Relaxed structures: WMoIrO9

Hydrostatic pressure was applied to WMoIrO9. The atoms and the lattice relaxed at each pressure.

WMoIrO9 (P4mm), unstable to distortion according to a learned potential, relaxed in rSCAN (GPAW):
{"group": "P4mm", "cell": {"a": 3.768, "c": 11.304}, "sites": [["Ir", "1b", 0.5, 0.5, 0.4989], ["Mo", "1b", 0.5, 0.5, 0.1667], ["O", "1b", 0.5, 0.5, 0.0006], ["O", "1b", 0.5, 0.5, 0.333], ["O", "1b", 0.5, 0.5, 0.6668], ["O", "2c", 0, 0.5, 0.1673], ["O", "2c", 0, 0.5, 0.4999], ["O", "2c", 0, 0.5, 0.8336], ["W", "1b", 0.5, 0.5, 0.8323]]}

WMoIrO9 (P4mm), at 3 GPa, relaxed in PBEsol (GPAW):
{"group": "P4mm", "cell": {"a": 3.756, "c": 11.262}, "sites": [["Ir", "1b", 0.5, 0.5, 0.4989], ["Mo", "1b", 0.5, 0.5, 0.1668], ["O", "1b", 0.5, 0.5, 0.0006], ["O", "1b", 0.5, 0.5, 0.3333], ["O", "1b", 0.5, 0.5, 0.6663], ["O", "2c", 0, 0.5, 0.1675], ["O", "2c", 0, 0.5, 0.5], ["O", "2c", 0, 0.5, 0.8334], ["W", "1b", 0.5, 0.5, 0.8324]]}

WMoIrO9 (P4mm), at 6 GPa, relaxed in PBEsol (GPAW):
{"group": "P4mm", "cell": {"a": 3.74, "c": 11.217}, "sites": [["Ir", "1b", 0.5, 0.5, 0.4992], ["Mo", "1b", 0.5, 0.5, 0.1674], ["O", "1b", 0.5, 0.5, 0.0005], ["O", "1b", 0.5, 0.5, 0.3333], ["O", "1b", 0.5, 0.5, 0.6662], ["O", "2c", 0, 0.5, 0.1673], ["O", "2c", 0, 0.5, 0.4998], ["O", "2c", 0, 0.5, 0.8332], ["W", "1b", 0.5, 0.5, 0.8329]]}

WMoIrO9 (P4mm), at 12 GPa, relaxed in PBEsol (GPAW):
{"group": "P4mm", "cell": {"a": 3.712, "c": 11.134}, "sites": [["Ir", "1b", 0.5, 0.5, 0.4991], ["Mo", "1b", 0.5, 0.5, 0.1673], ["O", "1b", 0.5, 0.5, 0.0006], ["O", "1b", 0.5, 0.5, 0.3333], ["O", "1b", 0.5, 0.5, 0.666], ["O", "2c", 0, 0.5, 0.1675], ["O", "2c", 0, 0.5, 0.4998], ["O", "2c", 0, 0.5, 0.8332], ["W", "1b", 0.5, 0.5, 0.8327]]}

WMoIrO9 (P4mm), at 12 GPa, relaxed in rSCAN (GPAW):
{"group": "P4mm", "cell": {"a": 3.711, "c": 11.135}, "sites": [["Ir", "1b", 0.5, 0.5, 0.499], ["Mo", "1b", 0.5, 0.5, 0.167], ["O", "1b", 0.5, 0.5, 0.0006], ["O", "1b", 0.5, 0.5, 0.333], ["O", "1b", 0.5, 0.5, 0.6664], ["O", "2c", 0, 0.5, 0.1674], ["O", "2c", 0, 0.5, 0.4998], ["O", "2c", 0, 0.5, 0.8335], ["W", "1b", 0.5, 0.5, 0.8325]]}
